Relaxed structures: MgSe

Biaxial strain was applied to MgSe in the (110) plane. Positive strain is tensile. The atoms and the rest of the lattice relaxed, so that the only stress is the imposed one.

MgSe (F-43m), relaxed in WC (GPAW):
{"group": "F-43m", "cell": {"a": 5.941}, "sites": [["Mg", "4a", 0, 0, 0], ["Se", "4c", 0.25, 0.25, 0.25]]}

MgSe (F-43m), relaxed in MS1 (VASP):
{"group": "F-43m", "cell": {"a": 5.968}, "sites": [["Mg", "4a", 0, 0, 0], ["Se", "4c", 0.25, 0.25, 0.25]]}

MgSe (F-43m), relaxed in SCAN (GPAW):
{"group": "F-43m", "cell": {"a": 5.936}, "sites": [["Mg", "4a", 0, 0, 0], ["Se", "4d", 0.25, 0.25, 0.75]]}

MgSe (F-43m), -0.75% biaxial strain in the (110) plane, relaxed in r2SCAN (VASP):
{"group": "Imm2", "cell": {"a": 4.168, "b": 4.228, "c": 5.894}, "sites": [["Mg", "2a", 0, 0, 0.9986], ["Se", "2b", 0, 0.5, 0.7514]]}

MgSe (F-43m), -0.75% biaxial strain in the (110) plane, relaxed in PBEsol (VASP):
{"group": "Imm2", "cell": {"a": 4.166, "b": 4.229, "c": 5.891}, "sites": [["Mg", "2a", 0, 0, 0.0015], ["Se", "2b", 0, 0.5, 0.2485]]}

MgSe (F-43m), -0.75% biaxial strain in the (110) plane, relaxed in WC (GPAW):
{"group": "Imm2", "cell": {"a": 4.169, "b": 4.232, "c": 5.896}, "sites": [["Mg", "2a", 0, 0, 0.9985], ["Se", "2b", 0, 0.5, 0.7515]]}

MgSe (F-43m), -0.75% biaxial strain in the (110) plane, relaxed in MS1 (VASP):
{"group": "Imm2", "cell": {"a": 4.188, "b": 4.247, "c": 5.923}, "sites": [["Mg", "2a", 0, 0, 0.9987], ["Se", "2b", 0, 0.5, 0.7513]]}

MgSe (F-43m), -0.75% biaxial strain in the (110) plane, relaxed in SCAN (GPAW):
{"group": "Imm2", "cell": {"a": 4.166, "b": 4.226, "c": 5.892}, "sites": [["Mg", "2a", 0, 0, 0.9986], ["Se", "2b", 0, 0.5, 0.7514]]}

MgSe (F-43m), -1.5% biaxial strain in the (110) plane, relaxed in r2SCAN (VASP):
{"group": "Imm2", "cell": {"a": 4.136, "b": 4.258, "c": 5.85}, "sites": [["Mg", "2a", 0, 0, 0.0029], ["Se", "2b", 0, 0.5, 0.2471]]}

MgSe (F-43m), -1.5% biaxial strain in the (110) plane, relaxed in PBEsol (VASP):
{"group": "Imm2", "cell": {"a": 4.134, "b": 4.261, "c": 5.847}, "sites": [["Mg", "2a", 0, 0, 0.9969], ["Se", "2b", 0, 0.5, 0.7531]]}

MgSe (F-43m), -1.5% biaxial strain in the (110) plane, relaxed in WC (GPAW):
{"group": "Imm2", "cell": {"a": 4.138, "b": 4.265, "c": 5.851}, "sites": [["Mg", "2a", 0, 0, 0.9968], ["Se", "2b", 0, 0.5, 0.7532]]}

MgSe (F-43m), -1.5% biaxial strain in the (110) plane, relaxed in MS1 (VASP):
{"group": "Imm2", "cell": {"a": 4.157, "b": 4.276, "c": 5.878}, "sites": [["Mg", "2a", 0, 0, 0.0027], ["Se", "2b", 0, 0.5, 0.2473]]}

MgSe (F-43m), -1.5% biaxial strain in the (110) plane, relaxed in SCAN (GPAW):
{"group": "Imm2", "cell": {"a": 4.135, "b": 4.257, "c": 5.847}, "sites": [["Mg", "2a", 0, 0, 0.9971], ["Se", "2b", 0, 0.5, 0.7529]]}

MgSe (F-43m), -2.25% biaxial strain in the (110) plane, relaxed in r2SCAN (VASP):
{"group": "Imm2", "cell": {"a": 4.105, "b": 4.29, "c": 5.805}, "sites": [["Mg", "2a", 0, 0, 0.9954], ["Se", "2b", 0, 0.5, 0.7546]]}

MgSe (F-43m), -2.25% biaxial strain in the (110) plane, relaxed in PBEsol (VASP):
{"group": "Imm2", "cell": {"a": 4.103, "b": 4.295, "c": 5.802}, "sites": [["Mg", "2a", 0, 0, 0.9951], ["Se", "2b", 0, 0.5, 0.7549]]}

MgSe (F-43m), -2.25% biaxial strain in the (110) plane, relaxed in WC (GPAW):
{"group": "Imm2", "cell": {"a": 4.106, "b": 4.299, "c": 5.807}, "sites": [["Mg", "2a", 0, 0, 0.9951], ["Se", "2b", 0, 0.5, 0.7549]]}

MgSe (F-43m), -2.25% biaxial strain in the (110) plane, relaxed in MS1 (VASP):
{"group": "Imm2", "cell": {"a": 4.125, "b": 4.306, "c": 5.834}, "sites": [["Mg", "2a", 0, 0, 0.9957], ["Se", "2b", 0, 0.5, 0.7543]]}

MgSe (F-43m), -2.25% biaxial strain in the (110) plane, relaxed in SCAN (GPAW):
{"group": "Imm2", "cell": {"a": 4.103, "b": 4.288, "c": 5.803}, "sites": [["Mg", "2a", 0, 0, 0.9955], ["Se", "2b", 0, 0.5, 0.7545]]}

MgSe (F-43m), -2.25% biaxial strain in the (110) plane, other dimensions held, relaxed in r2SCAN (VASP):
{"group": "Imm2", "cell": {"a": 4.105, "b": 4.199, "c": 5.805}, "sites": [["Mg", "2a", 0, 0, 0.9976], ["Se", "2b", 0, 0.5, 0.7524]]}

MgSe (F-43m), -2.25% biaxial strain in the (110) plane, other dimensions held, relaxed in PBEsol (VASP):
{"group": "Imm2", "cell": {"a": 4.103, "b": 4.197, "c": 5.802}, "sites": [["Mg", "2a", 0, 0, 0.9975], ["Se", "2b", 0, 0.5, 0.7525]]}
